Computed properties of In2Te5 (Cc)

The starting structure is Materials Project mp-582549.

Method
Our DFT code relaxed the cell in r2SCAN+D3(BJ), with our DFT code's soft PAW datasets, plane waves to 500 eV, Gaussian smearing of 0.02 eV. A copy was also relaxed with rVV10 (our DFT code) and the machine-learned potential PET-OMat-S+D3(BJ).

Computing times, on virtual CPUs of a shared AMD EPYC server
Method | k-points | One run
r2SCAN+D3(BJ) (our DFT code) | 6×3×2 | 1.7 min on 2 CPUs
r2SCAN+D3(BJ) (VASP) | 6×3×2 | not given
rVV10 (our DFT code) | 6×3×2 | 79 s on 2 CPUs
r2SCAN+SOC (our DFT code) | 6×3×2 | 93 s on 8 CPUs
MVS (VASP) | 6×3×2 | not given
r2SCAN0 (VASP) | 4×2×1 | not given
HSE06+D3(BJ) (our DFT code) | 4×2×1 | 71 s on 2 CPUs
G0W0@r2SCAN (VASP) | 3×3×1 | not given
evGW0@r2SCAN (VASP) | 3×3×1 | not given
PET-OMat-S+D3(BJ) | n/a | under 1 s on 1 CPU
One run is the wall time to compute the 14-atom cell from scratch, at fixed geometry with those k-points, plus any analysis of its bands, orbitals and charges, which differs between methods.

Structure
data_In2Te5
_symmetry_space_group_name_H-M 'Cc'
_symmetry_Int_Tables_number 9
_cell_length_a 4.344
_cell_length_b 16.653
_cell_length_c 13.65
_cell_angle_alpha 90
_cell_angle_beta 91.32
_cell_angle_gamma 90
loop_
_atom_site_label
_atom_site_fract_x
_atom_site_fract_y
_atom_site_fract_z
In1 0.0001 0.0028 0.0046
In2 0.4869 0.1148 0.3353
Te1 0.4864 0.5101 0.2933
Te2 0.4708 0.1941 0.9145
Te3 0.0351 0.1593 0.0672
Te4 0.0122 0.2311 0.7641
Te5 0.0048 0.3983 0.0463

In has 4 Te at 2.75 to 2.89 Å.

Stability
At 0 K, rVV10 finds no imaginary vibration at the zone centre.

Properties
Property | Method and value
Formation energy (eV/atom) | r2SCAN+D3(BJ) gives −0.310, rVV10 gives −0.189, PET-OMat-S+D3(BJ) gives −0.196
Bulk modulus (GPa) | rVV10 gives 21, PET-OMat-S+D3(BJ) gives 20
Shear modulus (GPa) | rVV10 gives 9, PET-OMat-S+D3(BJ) gives 9